Relaxed structures: Tl2HgGeTe4

Films of Tl2HgGeTe4 with (100) faces were cut to different thicknesses. Each has the bulk's composition, and bare surfaces. The in-plane lattice was held at the bulk's, and all atoms relaxed.

Tl2HgGeTe4 (I-42m), relaxed in HSE06:
{"group": "I-42m", "cell": {"a": 8.565, "c": 7.181}, "sites": [["Ge", "2b", 0, 0, 0.5], ["Hg", "2a", 0, 0, 0], ["Te", "8i", 0.1705, 0.1705, 0.7224], ["Tl", "4c", 0, 0.5, 0]]}

The (100) surface of Tl2HgGeTe4 (I-42m), 4.2 Å film, relaxed in HSE06:
8
Lattice="8.5642 0 0 0 7.1811 0 0 0 15.9843" pbc="T T F"
Te 2.792 1.589 6.56
Te 5.773 5.592 6.56
Tl 0 0 7.992
Ge 4.282 0 7.992
Tl 0 3.591 7.992
Hg 4.282 3.591 7.992
Te 5.773 1.589 9.424
Te 2.792 5.592 9.424

The (100) surface of Tl2HgGeTe4 (I-42m), 4.2 Å film, relaxed in PBEsol:
8
Lattice="8.3102 0 0 0 6.9958 0 0 0 15.9843" pbc="T T F"
Te 2.67 1.558 6.515
Te 5.641 5.438 6.515
Tl 0 0 7.992
Ge 4.155 0 7.992
Tl 0 3.498 7.992
Hg 4.155 3.498 7.992
Te 5.641 1.558 9.47
Te 2.67 5.438 9.47

The (100) surface of Tl2HgGeTe4 (I-42m), 4.2 Å film, relaxed in r2SCAN:
8
Lattice="8.5536 0 0 0 7.1867 0 0 0 15.9843" pbc="T T F"
Te 2.779 1.588 6.551
Te 5.775 5.598 6.551
Tl 0 0 7.992
Ge 4.277 0 7.992
Tl 0 3.593 7.992
Hg 4.277 3.593 7.992
Te 5.775 1.588 9.433
Te 2.779 5.598 9.433

The (100) surface of Tl2HgGeTe4 (I-42m), 8.3 Å film, relaxed in HSE06:
16
Lattice="8.5642 0 0 0 7.1811 0 0 0 20.1394" pbc="T T F"
Te 2.746 1.489 6.444
Te 5.819 5.692 6.444
Hg 4.282 3.591 7.222
Ge 4.282 0 7.911
Tl 0 3.591 8.202
Tl 0 0 8.446
Te 5.695 1.644 9.344
Te 2.869 5.537 9.344
Te 1.413 1.946 10.796
Te 7.152 5.235 10.796
Tl 4.282 3.591 11.694
Tl 4.282 0 11.938
Ge 0 3.591 12.228
Hg 0 0 12.918
Te 7.028 2.101 13.695
Te 1.537 5.08 13.695

The (100) surface of Tl2HgGeTe4 (I-42m), 8.3 Å film, relaxed in PBEsol:
16
Lattice="8.3102 0 0 0 6.9958 0 0 0 20.1394" pbc="T T F"
Te 2.64 1.506 6.516
Te 5.67 5.49 6.516
Hg 4.155 3.498 7.705
Ge 4.155 0 7.989
Tl 0 3.498 8.111
Tl 0 0 8.24
Te 5.606 1.621 9.484
Te 2.704 5.375 9.484
Te 1.451 1.877 10.655
Te 6.859 5.119 10.655
Tl 4.155 3.498 11.899
Tl 4.155 0 12.029
Ge 0 3.498 12.15
Hg 0 0 12.434
Te 6.795 1.992 13.623
Te 1.515 5.004 13.623

The (100) surface of Tl2HgGeTe4 (I-42m), 8.3 Å film, relaxed in r2SCAN:
16
Lattice="8.5536 0 0 0 7.1867 0 0 0 20.1394" pbc="T T F"
Te 2.728 1.484 6.446
Te 5.825 5.703 6.446
Hg 4.277 3.593 7.173
Ge 4.277 0 7.925
Tl 0 3.593 8.201
Tl 0 0 8.446
Te 5.696 1.653 9.352
Te 2.857 5.534 9.352
Te 1.42 1.94 10.787
Te 7.134 5.246 10.787
Tl 4.277 3.593 11.693
Tl 4.277 0 11.939
Ge 0 3.593 12.214
Hg 0 0 12.966
Te 7.005 2.11 13.693
Te 1.549 5.077 13.693

The (100) surface of Tl2HgGeTe4 (I-42m), 12.5 Å film, relaxed in HSE06:
24
Lattice="8.5642 0 0 0 7.1811 0 0 0 24.2945" pbc="T T F"
Te 2.786 1.525 6.449
Te 5.778 5.656 6.449
Hg 4.282 3.591 7.545
Ge 4.282 0 7.916
Tl 0 3.591 8.033
Tl 0 0 8.172
Te 5.719 1.647 9.351
Te 2.845 5.534 9.351
Te 1.457 2 10.676
Te 7.107 5.181 10.676
Hg 0 0 12.147
Tl 4.282 0 12.147
Ge 0 3.591 12.147
Tl 4.282 3.591 12.147
Te 7.107 2 13.618
Te 1.457 5.181 13.618
Te 2.845 1.647 14.944
Te 5.719 5.534 14.944
Tl 0 0 16.122
Tl 0 3.591 16.261
Ge 4.282 0 16.378
Hg 4.282 3.591 16.75
Te 5.778 1.525 17.846
Te 2.786 5.656 17.846
